Relaxed structures: InGaNAs

Films of InGaNAs with (11-20) faces were cut to different thicknesses. Each has the bulk's composition, and bare surfaces. Indices refer to the conventional cell of the ordered crystal (P3m1). The in-plane lattice was held at the bulk's, and all atoms relaxed.

The (11-20) surface of InGaNAs (P3m1), 3.8 Å film, relaxed in r2SCAN (VASP):
8
Lattice="6.1802 0 0 0 6.5235 0 0 0 14.8755" pbc="T T F"
As 0.731 3.387 5.969
In 3.083 3.541 6.936
N 4.14 5.299 7.027
Ga 5.952 5.169 7.268
Ga 5.952 1.907 7.608
N 4.14 2.037 7.849
In 3.083 0.28 7.94
As 0.731 0.126 8.907

The (11-20) surface of InGaNAs (P3m1), 5.6 Å film, relaxed in r2SCAN (VASP):
12
Lattice="6.1802 0 0 0 6.5235 0 0 0 16.7511" pbc="T T F"
As 0.639 3.044 6.093
Ga 5.914 5.164 6.732
N 4.085 5.389 6.711
In 3.084 3.565 6.791
As 0.809 0.085 8.376
In 3.475 0.127 8.376
N 4.006 2.269 8.376
Ga 5.983 2.337 8.376
In 3.084 3.565 9.96
Ga 5.914 5.164 10.019
N 4.085 5.389 10.04
As 0.639 3.044 10.658

The (11-20) surface of InGaNAs (P3m1), 7.5 Å film, relaxed in r2SCAN (VASP):
16
Lattice="6.1802 0 0 0 6.5235 0 0 0 18.6266" pbc="T T F"
As 0.631 3.104 5.935
In 2.989 3.521 6.907
Ga 5.911 5.109 6.865
N 4.082 5.295 6.926
Ga 5.965 2.285 8.133
N 4.017 2.236 8.323
As 0.772 0.076 8.45
In 3.444 0.12 8.415
As 0.772 3.337 10.177
In 3.444 3.382 10.211
N 4.017 5.498 10.303
Ga 5.965 5.546 10.493
In 2.989 0.259 11.719
N 4.082 2.033 11.701
Ga 5.911 1.847 11.761
As 0.631 6.366 12.692
